Y2ScGaN4 (R-3m)

This crystal was derived from Y2ScInN4 (R-3m; itself made from Y3ScN4 by substitution) by replacing In by Ga.

Method
PBE: plane-wave DFT, gave the structure
HSE06+D3(BJ)-ATM: hybrid DFT, at the PBE geometry
MACE-MPA-0: machine-learned potential, relaxed for itself
r2SCAN: meta-GGA DFT, relaxed for itself

The HSE06+D3(BJ)-ATM k-mesh misses a band edge, which was reached by a step of 0.22 eV along the PBE bands.

Structure
The crystal is trigonal (R-3m). Its primitive cell in POSCAR format:
Y2ScGaN4
1.0
1.6625 0.9598 10.5749
-1.6625 0.9598 10.5749
0 -1.9197 10.5749
N Sc Y Ga
4 1 2 1
Direct
0.3738 0.3738 0.3738
0.1297 0.1297 0.1297
0.6262 0.6262 0.6262
0.8703 0.8703 0.8703
0 0 0
0.2473 0.2473 0.2473
0.7527 0.7527 0.7527
0.5 0.5 0.5

Y has 6 N at 2.37 to 2.40 Å; Sc has 6 N at 2.31 Å; Ga has 6 N at 2.25 Å.

Stability
At 0 K, PBE finds no imaginary vibration at the zone centre.

Properties
Property | PBE | HSE06+D3(BJ)-ATM | MACE-MPA-0 | r2SCAN
Band gap (eV) | 0.63 | 1.61 | n/a | 0.97
Formation energy (eV/atom) | −1.239 | n/a | −1.304 | −1.490
Volume per atom (Å³) | 12.66 | n/a | 12.59 | 12.48
Mean static permittivity | 64.7 | n/a | n/a | n/a
Bulk modulus (GPa) | 172 | n/a | 175 | 187
Harmonic-mean electron mass (m_e) | 0.329 | n/a | n/a | 0.345
Harmonic-mean hole mass (m_e) | 0.56 | n/a | n/a | 0.58

In PBE the gap is indirect; the valence edge is mainly N p; the conduction edge is mainly Y d and Sc d.

Computing times, on virtual CPUs of a shared Intel Xeon (Granite Rapids) server
Method | k-points | One run
PBE | 8×8×8 | 32 s on 1 CPU
r2SCAN | 8×8×8 | 40 s on 1 CPU
HSE06+D3(BJ)-ATM | 5×5×5 | 3.1 min on 1 CPU
MACE-MPA-0 | n/a | under 1 s on 1 CPU
One run is the wall time to compute the 8-atom cell from scratch, at fixed geometry with those k-points, plus any analysis of its bands, orbitals and charges, which differs between methods.